CoPtSi2 (Pmm2)

CoPtSi2 was built from CoNiSi2 (Pmm2; itself made from NiSi by substitution) by replacing Ni by Pt.

How was it computed?
Structure relaxed by PBE in the program VASP. Relaxed separately: the machine-learned potential PET-OMat-S.

Computing times, on virtual CPUs of a shared server
Method | k-points | One run
PBE (VASP) | 12×11×8 | 1.7 min on 1 CPU
r2SCAN (VASP) | 12×11×8 | 4.1 min on 2 CPUs
PET-OMat-S | n/a | under 1 s on 1 CPU
One run is the wall time to compute the 4-atom cell from scratch, at fixed geometry with those k-points, plus any analysis of its bands, orbitals and charges, which differs between methods.

The relaxed crystal lies within 0.1 Å of the higher symmetry P4mm. In a test of crystals so near a higher symmetry, about one in twenty had stopped over 1 meV per atom short of its minimum. The density of states is a broadened average over interpolated bands, and can be 20% or more from the value at the Fermi level itself. The orbitals' densities at the program's own Fermi level add up to more than the PBE density of states. Two such values in three are over 10% too low, and some by half. The properties listed below are for a state with no moment on Co. The Fermi velocity is from interpolated bands, which at times puts it 10 to 20% too low.

Where are the atoms?
The crystal is orthorhombic, Pmm2 (No. 25), with a = 3.215 Å, b = 3.241 Å, c = 5.024 Å. Its sites are Si 1a (0, 0, 0.834), 1d (1/2, 1/2, 0.141); Co 1d (1/2, 1/2, 0.689); Pt 1a (0, 0, 0.335).

What does the calculation predict?
Property | Method and value
Formation energy (eV/atom) | PBE gives −0.478, PET-OMat-S gives −0.486
Volume per atom (Å³) | PBE gives 13.09, PET-OMat-S gives 13.07
Bulk modulus (GPa) | PET-OMat-S gives 191
Density of states at E_F (states/eV per atom) | PBE gives 0.50
Mean Fermi velocity (10⁵ m/s) | PBE gives 3.6

It has no band gap in PBE, and the states at the Fermi level are mainly Co d.

What is known of its stability?
At 0 K, PET-OMat-S finds it unstable, with imaginary vibration in a supercell of 32 atoms (down to 60i cm⁻¹).